Relaxed structures: Pd12AgSn3

One point defect at a time was put into Pd12AgSn3: Pd vacancy (site 5 of 5); Ag-on-Sn antisite (site 1 of 2); B interstitial. The perfect cell has 32 atoms. Its lattice was held, and the atoms relaxed.

A neutral Pd vacancy (site 5 of 5) in Pd12AgSn3 (P4/mmm), 32-atom cell, relaxed in r2SCAN:
31
Lattice="-4.0062 4.0062 0 -4.0062 -4.0062 0 4.0062 0 15.841" pbc="T T T"
Pd -4.006 0.009 0.014
Ag -5.996 2.003 0.015
Ag -2.016 2.003 0.015
Pd -4.006 3.998 0.014
Pd -4.006 -2.003 1.972
Pd -6.009 0 2.017
Pd -2.003 0 2.017
Pd -4.006 2.003 2.042
Sn -1.985 -2.003 3.924
Sn -2.021 2.003 3.924
Pd -4.006 -0.116 4.016
Pd 0 0.116 4.016
Pd -6.009 0 5.929
Pd -2.003 0 5.929
Pd -4.006 2.003 5.922
Sn -1.99 -2.003 7.887
Pd -4.006 -0.113 7.873
Pd 0 0.113 7.873
Sn -2.016 2.003 7.887
Pd 0 -2.003 9.823
Pd -2.003 0 9.873
Pd 2.003 0 9.873
Pd 0 2.003 9.947
Sn -2.012 -2.003 11.944
Pd 0 -0.052 11.859
Pd -4.006 0.052 11.859
Sn -1.995 2.003 11.944
Pd 0 2.003 13.836
Pd 0 -2.003 13.888
Pd -2.003 0 13.859
Pd 2.003 0 13.859

A neutral Pd vacancy (site 5 of 5) in Pd12AgSn3 (P4/mmm), 32-atom cell, relaxed in PBEsol:
31
Lattice="-3.9732 3.9732 0 -3.9732 -3.9732 0 3.9732 0 15.7425" pbc="T T T"
Pd -3.973 0.007 0.014
Ag -5.95 1.987 0.015
Ag -1.996 1.987 0.015
Pd -3.973 3.966 0.014
Pd -3.973 -1.987 1.954
Pd -5.96 0 1.988
Pd -1.987 0 1.988
Pd -3.973 1.987 2.006
Sn -1.977 -1.987 3.902
Sn -1.996 1.987 3.902
Pd -3.973 -0.091 3.977
Pd 0 0.091 3.977
Pd -5.96 0 5.889
Pd -1.987 0 5.889
Pd -3.973 1.987 5.881
Sn -1.991 -1.987 7.831
Pd -3.973 -0.073 7.832
Pd 0 0.073 7.832
Sn -1.982 1.987 7.831
Pd 0 -1.987 9.793
Pd -1.987 0 9.818
Pd 1.987 0 9.818
Pd 0 1.987 9.864
Pd -3.973 0.031 11.795
Pd 0 -0.031 11.795
Sn -1.992 -1.987 11.867
Sn -1.981 1.987 11.867
Pd 0 -1.987 13.807
Pd -1.987 0 13.788
Pd 1.987 0 13.788
Pd 0 1.987 13.773

A neutral Ag-on-Sn antisite (site 1 of 2) in Pd12AgSn3 (P4/mmm), 32-atom cell, relaxed in r2SCAN:
{"group": "I4/mmm", "cell": {"a": 5.666, "c": 31.682}, "sites": [["Ag", "2b", 0, 0, 0.5], ["Ag", "4e", 0, 0, 0.25], ["Pd", "4c", 0, 0.5, 0], ["Pd", "4d", 0, 0.5, 0.25], ["Pd", "8g", 0, 0.5, 0.1256], ["Pd", "16m", 0.2486, 0.2486, 0.0634], ["Pd", "16m", 0.2498, 0.2498, 0.3126], ["Sn", "2a", 0, 0, 0], ["Sn", "4e", 0, 0, 0.1264], ["Sn", "4e", 0, 0, 0.3745]]}

A neutral Ag-on-Sn antisite (site 1 of 2) in Pd12AgSn3 (P4/mmm), 32-atom cell, relaxed in PBEsol:
{"group": "I4/mmm", "cell": {"a": 5.619, "c": 31.485}, "sites": [["Ag", "2b", 0, 0, 0.5], ["Ag", "4e", 0, 0, 0.25], ["Pd", "4c", 0, 0.5, 0], ["Pd", "4d", 0, 0.5, 0.25], ["Pd", "8g", 0, 0.5, 0.1256], ["Pd", "16m", 0.2493, 0.2493, 0.0632], ["Pd", "16m", 0.2499, 0.2499, 0.3122], ["Sn", "2a", 0, 0, 0], ["Sn", "4e", 0, 0, 0.1262], ["Sn", "4e", 0, 0, 0.3743]]}

A neutral B interstitial in Pd12AgSn3 (P4/mmm), 32-atom cell, relaxed in r2SCAN:
{"group": "Fmmm", "cell": {"a": 8.012, "b": 8.012, "c": 31.682}, "sites": [["Ag", "8g", 0.2297, 0, 0.5], ["B", "4a", 0, 0, 0], ["Pd", "8c", 0, 0.25, 0.25], ["Pd", "8h", 0, 0.2491, 0], ["Pd", "8i", 0, 0, 0.0646], ["Pd", "8i", 0, 0, 0.188], ["Pd", "8i", 0, 0, 0.3124], ["Pd", "8i", 0, 0, 0.4351], ["Pd", "16j", 0.25, 0.25, 0.0643], ["Pd", "16j", 0.25, 0.25, 0.1878], ["Pd", "16m", 0, 0.2472, 0.1263], ["Sn", "8d", 0.25, 0, 0.25], ["Sn", "16n", 0.2467, 0, 0.3754]]}

A neutral B interstitial in Pd12AgSn3 (P4/mmm), 32-atom cell, relaxed in PBEsol:
{"group": "Fmmm", "cell": {"a": 7.946, "b": 7.946, "c": 31.485}, "sites": [["Ag", "8g", 0.2319, 0, 0.5], ["B", "4a", 0, 0, 0], ["Pd", "8c", 0, 0.25, 0.25], ["Pd", "8h", 0, 0.2491, 0.5], ["Pd", "8i", 0, 0, 0.0648], ["Pd", "8i", 0, 0, 0.1878], ["Pd", "8i", 0, 0, 0.3123], ["Pd", "8i", 0, 0, 0.4356], ["Pd", "16j", 0.25, 0.25, 0.0638], ["Pd", "16j", 0.25, 0.25, 0.1877], ["Pd", "16m", 0, 0.2481, 0.1262], ["Sn", "8d", 0.25, 0, 0.25], ["Sn", "16n", 0.2467, 0, 0.3755]]}
